Relaxed structures: V4C3

The crystal structure of V4C3 was changed from Cmmm to C2/m or R-3m. The composition was held, and the atoms and the lattice relaxed within each structure's symmetry.

V4C3 (Cmmm), relaxed in vdW-DF3-opt1 (Quantum ESPRESSO):
{"group": "Cmmm", "cell": {"a": 5.729, "b": 8.218, "c": 2.9}, "sites": [["C", "2c", 0, 0.5, 0.5], ["C", "4e", 0.25, 0.25, 0], ["V", "4g", 0.2434, 0.5, 0], ["V", "4j", 0, 0.2577, 0.5]]}

V4C3 (C2/m), relaxed in PBEsol (our DFT code):
{"group": "C2/m", "cell": {"a": 10.446, "b": 2.918, "c": 5.02, "beta": 117.22}, "sites": [["C", "2a", 0, 0, 0], ["C", "4i", 0.2326, 0.5, 0.7277], ["V", "4i", 0.1276, 0, 0.4524], ["V", "4i", 0.1317, 0.5, 0.983]]}

V4C3 (C2/m), relaxed in vdW-DF3-opt1 (Quantum ESPRESSO):
{"group": "C2/m", "cell": {"a": 10.468, "b": 2.927, "c": 5.034, "beta": 117.17}, "sites": [["C", "2a", 0, 0, 0], ["C", "4i", 0.2321, 0.5, 0.7271], ["V", "4i", 0.1272, 0, 0.4524], ["V", "4i", 0.1317, 0.5, 0.9833]]}
